Ge2SnSi3N8 (Cm)

This crystal was derived from GeSi2N4 (R3m; itself made from Si3N4 by substitution) by replacing 25% of the Si by Sn in an ordered pattern.

PBE: plane-wave DFT, gave the structure
HSE06: hybrid DFT, at the PBE geometry
PET-OMat-S: machine-learned potential, relaxed for itself

Computing times, on virtual CPUs of a shared Intel Xeon (Granite Rapids) server
Method | k-points | One run
PBE | 6×6×6 | 3.3 min on 1 CPU
HSE06 | 3×3×3 | 1.9 min on 1 CPU
PET-OMat-S | n/a | under 1 s on 1 CPU
One run is the wall time to compute the 14-atom cell from scratch, at fixed geometry with those k-points, plus any analysis of its bands, orbitals and charges, which differs between methods.

Monoclinic, Cm (No. 8), with a = 9.996 Å, b = 5.779 Å, c = 5.835 Å, β = 124.9°
N 4b (0.145, 0.257, 0.156), 4b (0.111, 0.248, 0.600), 2a (0.375, 0, 0.140), 2a (0.367, 0, 0.597), 2a (0.871, 0, 0.598), 2a (0.879, 0, 0.160)
Sn 2a (0.624, 0, 0.873)
Si 4b (0.375, 0.251, 0.375), 2a (0.243, 0, 0.735)
Ge 2a (0.625, 0, 0.374), 2a (0.006, 0, 0.012)

Sn has 6 N at 2.09 to 2.11 Å.

Property | Method and value
Band gap (eV) | PBE gives 1.73, HSE06 gives 2.96
Formation energy (eV/atom) | PBE gives −0.250, PET-OMat-S gives −0.349
Volume per atom (Å³) | PBE gives 9.88, PET-OMat-S gives 9.86
Bulk modulus (GPa) | PET-OMat-S gives 224
Harmonic-mean electron mass (m_e) | PBE gives 0.327
Harmonic-mean hole mass (m_e) | PBE gives 0.77

In PBE the gap is direct; the valence edge is mainly N p.

At 0 K, PET-OMat-S finds no imaginary vibration at the zone centre. Its PBE energy of mixing from GeSi2N4 and GeSn2N4 in the R3m structure is +104 meV/atom.